Relaxed structures: La2RuAlO6

In La2RuAlO6, every La atom was replaced by Sc, Ce or Bi. Each began in the structure of La2RuAlO6, and the atoms and the lattice relaxed within its symmetry.

Bi2RuAlO6 (I4/m), spin-polarized, unstable to distortion according to a learned potential, relaxed in PBE:
{"group": "I4/m", "cell": {"a": 5.452, "c": 7.918}, "sites": [["Al", "2a", 0, 0, 0], ["Bi", "4d", 0, 0.5, 0.25], ["O", "4e", 0, 0, 0.2429], ["O", "8h", 0.1799, 0.3021, 0], ["Ru", "2b", 0, 0, 0.5]]}
